Ga7AlN2Sb6 (R3m)

This crystal was modelled from Ga7AlN2P6 (R3m; itself made from GaP by substitution) by replacing P by Sb.

How was it computed?
The geometry is from PBE (420 eV cutoff) under symmetry constraints. Values from the machine-learned potential MACE-MPA-0 and r2SCAN follow a separate relaxation.

Computing times, on virtual CPUs of a shared Intel Xeon (Granite Rapids) server
Method | k-points | One run
PBE | 9×9×9 | 4.3 min on 6 CPUs
r2SCAN | 9×9×9 | 2 min on 12 CPUs
HSE03 | 5×5×5 | 4.2 min on 16 CPUs
MACE-MPA-0 | n/a | under 1 s on 1 CPU
One run is the wall time to compute the 16-atom cell from scratch, at fixed geometry with those k-points, plus any analysis of its bands, orbitals and charges, which differs between methods.

A machine-learned potential finds that this structure, once disturbed, distorts and gains at least 150 meV per atom. The density of states is a broadened average over interpolated bands, and can be 20% or more from the value at the Fermi level itself.

What does the calculation predict?
Property | PBE | MACE-MPA-0 | r2SCAN
Formation energy (eV/atom) | 0.094 | 0.043 | 0.030
Volume per atom (Å³) | 25.17 | 25.08 | 24.27
Density of states within 0.4 eV of E_F (states/eV per atom) | 0.17 | n/a | 0.13

It has no band gap in PBE.

What is known of its stability?
At 0 K, MACE-MPA-0 finds a vibration that is very soft or unstable. In PBE it is unstable against its elements.

Where are the atoms?
data_Ga7AlN2Sb6
_symmetry_space_group_name_H-M 'R3m'
_symmetry_Int_Tables_number 160
_cell_length_a 4.13
_cell_length_b 4.13
_cell_length_c 81.783
_cell_angle_alpha 90
_cell_angle_beta 90
_cell_angle_gamma 120
loop_
_atom_site_label
_atom_site_fract_x
_atom_site_fract_y
_atom_site_fract_z
N1 0 0 0.5907
N2 0 0 0.8484
Al1 0 0 0.2522
Sb1 0 0 0.9617
Sb2 0 0 0.2194
Sb3 0 0 0.4763
Sb4 0 0 0.0976
Sb5 0 0 0.7188
Sb6 0 0 0.3402
Ga1 0 0 0.994
Ga2 0 0 0.6144
Ga3 0 0 0.872
Ga4 0 0 0.5098
Ga5 0 0 0.1303
Ga6 0 0 0.7515
Ga7 0 0 0.3728